PtCoTaAs3 (Pmc21)

The starting structure is that of MoPt2Si3 (Pmc21), with the Pt on one of its sites replaced by Co, Mo replaced by Ta, and Si replaced by As.

Method
VASP relaxed the atoms and the lattice in PBE, with PBE PAW potentials (Co, As, Ta_pv, Pt), a 520 eV cutoff, Gaussian smearing of 0.1 eV and 8×3×5 k-points along the computed cell's own vectors. The spins are collinear and spin–orbit coupling is left out, so no moment has an orbital part. An atom's moment is the part within a sphere round it, so the atoms' moments needn't add up to the cell's. In a test, a search of spin orders like the one below ended with antiparallel spins for three in four known antiferromagnets, and with parallel ones for seven in eight ferromagnets.

Computing times, on virtual CPUs of a shared Intel Xeon server
Method | k-points | Work | Runs | Total CPU time
PBE (VASP) | 8×3×5 | 1 cell of 12 atoms, relaxed | 7 | 4.9 h
A total includes any relaxation, mostly from another method's geometry, and further runs for band edges, spin states, other properties or references, whose cells and meshes can differ.

The PBE formation energy is against the pure elements, each relaxed by the same method, and has no fitted corrections. In a test on known compounds, such values lay typically 0.05 eV per atom from measured enthalpies, and over 0.18 in one case of ten. It doesn't show whether the crystal is stable against other compounds.

Structure
The crystal is orthorhombic, Pmc21 (No. 26), with a = 3.589 Å, b = 9.303 Å, c = 5.730 Å. These and the sites are of the conventional cell, and the computed one has 12 atoms.

Element | Site | Position | Spin moment in PBE (μB)
Co | 2b | 1/2, 0.0307, 0.0020 | 0.00
As | 2b | 1/2, 0.4307, 0.1811 | 0.00
As | 2b | 1/2, 0.2014, 0.6879 | 0.00
As | 2a | 0, 0.0991, 0.3255 | 0.00
Ta | 2a | 0, 0.6107, 0.0092 | 0.00
Pt | 2a | 0, 0.7236, 0.4956 | 0.00

Results
Net spin moment of the 12-atom cell: PBE gives 0.00 μB
Formation energy: PBE gives −0.336 eV/atom
Volume: PBE gives 15.94 Å³ per atom

In PBE the state given has no atom with a moment of 0.1 μB or more, and no gap or one of under 0.1 eV. Its spins started with sizes of 2.5 μB on Co. The crystal was first relaxed from a start with parallel spins, and two other patterns of signs were then tried at that geometry. The first state is the one given. The nearest other had antiparallel spins that cancel, and lay within 1 meV per atom of Co of it, above or below. So small a difference leaves the true order open. The relaxation kept the symmetry of the atoms and their starting spins. Any distortions of under 0.02 Å were then averaged out.